Relaxed structures: IrO2

Hydrostatic pressure was applied to IrO2. The atoms and the lattice relaxed at each pressure.

IrO2 (P42/mnm), at 1.5 GPa, relaxed in PBE (VASP):
{"group": "P4_2/mnm", "cell": {"a": 4.53, "c": 3.186}, "sites": [["Ir", "2a", 0, 0, 0], ["O", "4f", 0.1914, 0.8086, 0.5]]}

IrO2 (P42/mnm), at 1.5 GPa, relaxed in LDA (SIESTA):
{"group": "P4_2/mnm", "cell": {"a": 4.415, "c": 3.136}, "sites": [["Ir", "2a", 0, 0, 0], ["O", "4f", 0.1911, 0.8089, 0.5]]}

IrO2 (P42/mnm), at 3 GPa, relaxed in PBE (VASP):
{"group": "P4_2/mnm", "cell": {"a": 4.519, "c": 3.183}, "sites": [["Ir", "2a", 0, 0, 0], ["O", "4f", 0.1913, 0.8087, 0.5]]}

IrO2 (P42/mnm), at 3 GPa, relaxed in LDA (SIESTA):
{"group": "P4_2/mnm", "cell": {"a": 4.406, "c": 3.134}, "sites": [["Ir", "2a", 0, 0, 0], ["O", "4f", 0.191, 0.809, 0.5]]}

IrO2 (P42/mnm), at 6 GPa, relaxed in PBEsol (our DFT code):
{"group": "P4_2/mnm", "cell": {"a": 4.435, "c": 3.144}, "sites": [["Ir", "2a", 0, 0, 0], ["O", "4f", 0.1909, 0.8091, 0.5]]}

IrO2 (P42/mnm), at 6 GPa, relaxed in PBE (VASP):
{"group": "P4_2/mnm", "cell": {"a": 4.5, "c": 3.178}, "sites": [["Ir", "2a", 0, 0, 0], ["O", "4f", 0.1912, 0.8088, 0.5]]}

IrO2 (P42/mnm), at 6 GPa, relaxed in r2SCAN (our DFT code):
{"group": "P4_2/mnm", "cell": {"a": 4.451, "c": 3.151}, "sites": [["Ir", "2a", 0, 0, 0], ["O", "4f", 0.1911, 0.8089, 0.5]]}

IrO2 (P42/mnm), at 6 GPa, relaxed in LDA (SIESTA):
{"group": "P4_2/mnm", "cell": {"a": 4.39, "c": 3.129}, "sites": [["Ir", "2a", 0, 0, 0], ["O", "4f", 0.1909, 0.8091, 0.5]]}
